Computed properties of MnPdPtO6 (P-31m)

MnPdPtO6 was built from MnPd2O6 (P-31m) by replacing 50% of the Pd by Pt in an ordered pattern, then rearranging the Mn and Pd atoms into a pattern of space group P-31m.

Method
VASP relaxed the cell in r2SCAN+rVV10, with PBE PAW potentials (O, Mn_pv, Pd, Pt), a 520 eV cutoff, Gaussian smearing of 0.02 eV. That geometry also served for the hybrid HSE06 (VASP).

Computing times, on virtual CPUs of a shared Intel Xeon server
Method | k-points | One run
r2SCAN+rVV10 (VASP) | 5×5×3 | 6.6 min on 6 CPUs
rMGGAC (VASP) | 5×5×3 | 4 min on 8 CPUs
r2SCAN (VASP) | 5×5×3 | 14 min on 2 CPUs
revPBE0 (VASP) | 3×3×2 | 16 min on 16 CPUs
HSE06 (VASP) | 3×3×2 | 18 min on 16 CPUs
One run is the wall time to compute the 18-atom cell from scratch, at fixed geometry with those k-points, plus any analysis of its bands, orbitals and charges, which differs between methods.

Spin-orbit coupling is left out of the properties listed below, though the crystal holds Pt. The formation energy's elemental references include antiferromagnetic fcc Mn. Bulk MnPdPtO6 (P-31m order) was computed with parallel spins. At its relaxed geometry under rev-vdW-DF2, one antiparallel start ends about 60 meV per magnetic atom lower, so the moment, gap and stability given are not the ground state's.

Properties
Property | Method and value
Band gap (eV) | r2SCAN+rVV10 gives 1.12, HSE06 gives 2.28
Formation energy (eV/atom) | r2SCAN+rVV10 gives −1.020
Spin moment per atom (μB) | r2SCAN+rVV10 gives 0.33, HSE06 gives 0.33
Volume per atom (Å³) | r2SCAN+rVV10 gives 11.08

In r2SCAN+rVV10 the valence edge is mainly O p and Pt d; the conduction edge is mainly Mn d, O p and Pd d. revPBE0 typically makes a semiconductor's gap 0.6 eV too wide. The hybrid revPBE0 in the program VASP disagrees on the band gap, giving 3.02 eV. PBEsol+DMFT in the program w2dynamics has no result, as its self-consistent loop didn't settle.

Stability
In r2SCAN+rVV10 another ordering, of space group P-31c, lies 9 meV/atom lower.

Structure
The crystal is trigonal, P-31m (No. 162), with a = 5.221 Å, c = 8.450 Å. Its sites are O 6k (0, 0.3458, 0.109), 6k (0, 0.3343, 0.618); Mn 2c (1/3, 2/3, 0); Pd 2d (1/3, 2/3, 1/2); Pt 1a (0, 0, 0), 1b (0, 0, 1/2).